Relaxed structures: ScSnSbTe4

In ScSnSbTe4, a fraction x of the Sn atoms was replaced by Ge. Every composition used one cell of 14 atoms with 2 of these sites, and the atoms and the lattice relaxed.

ScSnSbTe4 (Cm), relaxed in r2SCAN+rVV10 (VASP):
{"group": "Cm", "cell": {"a": 7.409, "b": 4.277, "c": 14.135, "beta": 100.04}, "sites": [["Sb", "2a", 0.0727, 0.5, 0.7187], ["Sc", "2a", 0.4257, 0, 0.2772], ["Sn", "2a", 0.4996, 0.5, 0.9997], ["Te", "2a", 0.1281, 0, 0.385], ["Te", "2a", 0.2165, 0.5, 0.1495], ["Te", "2a", 0.2901, 0, 0.8697], ["Te", "2a", 0.3674, 0.5, 0.6003]]}

ScSnSbTe4 (Cm), relaxed in rev-vdW-DF2 (VASP):
{"group": "Cm", "cell": {"a": 7.412, "b": 4.279, "c": 14.077, "beta": 100.08}, "sites": [["Sb", "2a", 0.0719, 0.5, 0.7151], ["Sc", "2a", 0.4263, 0, 0.2797], ["Sn", "2a", 0.4998, 0.5, 0], ["Te", "2a", 0.1292, 0, 0.389], ["Te", "2a", 0.2176, 0.5, 0.1534], ["Te", "2a", 0.2896, 0, 0.8683], ["Te", "2a", 0.3656, 0.5, 0.5945]]}

Sc2SnGeSb2Te8 (Pm), relaxed in rev-vdW-DF2 (VASP):
{"group": "Pm", "cell": {"a": 7.365, "b": 4.245, "c": 13.931, "beta": 100.08}, "sites": [["Ge", "1a", 0.0001, 0, 0.9938], ["Sb", "1a", 0.5747, 0, 0.7182], ["Sb", "1b", 0.0717, 0.5, 0.7188], ["Sc", "1a", 0.4226, 0, 0.2734], ["Sc", "1b", 0.9269, 0.5, 0.2792], ["Sn", "1b", 0.5007, 0.5, 0.0045], ["Te", "1a", 0.1321, 0, 0.3899], ["Te", "1a", 0.2816, 0, 0.873], ["Te", "1a", 0.7241, 0, 0.1499], ["Te", "1a", 0.8639, 0, 0.5946], ["Te", "1b", 0.2065, 0.5, 0.1455], ["Te", "1b", 0.3679, 0.5, 0.596], ["Te", "1b", 0.6249, 0.5, 0.3862], ["Te", "1b", 0.8023, 0.5, 0.8771]]}

ScGeSbTe4 (Cm), relaxed in r2SCAN+rVV10 (VASP):
{"group": "Cm", "cell": {"a": 7.288, "b": 4.205, "c": 13.854, "beta": 100.05}, "sites": [["Ge", "2a", 0.4996, 0.5, 0.9991], ["Sb", "2a", 0.0758, 0.5, 0.7263], ["Sc", "2a", 0.4228, 0, 0.2697], ["Te", "2a", 0.1269, 0, 0.3826], ["Te", "2a", 0.2121, 0.5, 0.1368], ["Te", "2a", 0.2946, 0, 0.883], ["Te", "2a", 0.3684, 0.5, 0.6025]]}

ScGeSbTe4 (Cm), relaxed in rev-vdW-DF2 (VASP):
{"group": "Cm", "cell": {"a": 7.294, "b": 4.21, "c": 13.8, "beta": 100.11}, "sites": [["Ge", "2a", 0.4996, 0.5, 0.9996], ["Sb", "2a", 0.0745, 0.5, 0.7228], ["Sc", "2a", 0.4237, 0, 0.2721], ["Te", "2a", 0.1283, 0, 0.3863], ["Te", "2a", 0.2134, 0.5, 0.1406], ["Te", "2a", 0.2941, 0, 0.882], ["Te", "2a", 0.3664, 0.5, 0.5967]]}
